LaCuO2 (P63/mmc)

The starting structure is a calculated one from the Open Quantum Materials Database.

Structure relaxed by r2SCAN in our DFT code. Relaxed separately: the hybrid HSE06 (VASP), PBEsol (our DFT code) and the machine-learned potential SevenNet-0.

Computing times, on virtual CPUs of a shared AMD EPYC server
Method | k-points | One run
r2SCAN (our DFT code) | 7×7×2 | 21 s on 1 CPU
PBEsol (our DFT code) | 7×7×2 | 15 s on 1 CPU
r2SCAN+D3(BJ)-ATM (our DFT code) | 7×7×2 | 15 s on 1 CPU
HISS (our DFT code) | 5×5×2 | 65 s on 1 CPU
HSE06 (VASP) | 5×5×2 | not given
SevenNet-0 | n/a | under 1 s on 1 CPU
One run is the wall time to compute the 8-atom cell from scratch, at fixed geometry with those k-points, plus any analysis of its bands, orbitals and charges, which differs between methods. Semilocal runs correct the energies, forces and stresses of HISS (our DFT code) and HSE06 (VASP) for a coarse k-mesh, and a single run's time leaves them out.

The HSE06 k-mesh is coarse, which can put its gap about 0.05 eV off.

Hexagonal, P63/mmc (No. 194), with a = 3.851 Å, c = 11.267 Å
O 4f (1/3, 2/3, 0.0907)
Cu 2c (1/3, 2/3, 1/4)
La 2a (0, 0, 0)

La has 6 O at 2.45 Å.

Band gap (eV): r2SCAN gives 2.75, HSE06 gives 3.93, PBEsol gives 2.39
Formation energy (eV/atom): r2SCAN gives −2.498, HSE06 gives −2.485, PBEsol gives −2.316, SevenNet-0 gives −2.372
Volume per atom (Å³): r2SCAN gives 18.09, HSE06 gives 18.08, PBEsol gives 17.68, SevenNet-0 gives 18.30
Mean static permittivity: r2SCAN gives 12.2, PBEsol gives 12.5
Bulk modulus (GPa): PBEsol gives 110, SevenNet-0 gives 97
Harmonic-mean electron mass (m_e): r2SCAN gives 0.851, HSE06 gives 0.775, PBEsol gives 0.864
Mean electronic permittivity: r2SCAN gives 4.57, PBEsol gives 4.96
Shear modulus (GPa): PBEsol gives 27, SevenNet-0 gives 24
Highest TO phonon at Γ (cm⁻¹): r2SCAN gives 709, HSE06 gives 705, PBEsol gives 706, SevenNet-0 gives 737

In r2SCAN the valence edge is mainly Cu d and O p.

A sample of this composition has been made, with a cell that fits R-3m (Miyasaka et al., 2009).

At 0 K, r2SCAN finds no imaginary vibration at the zone centre.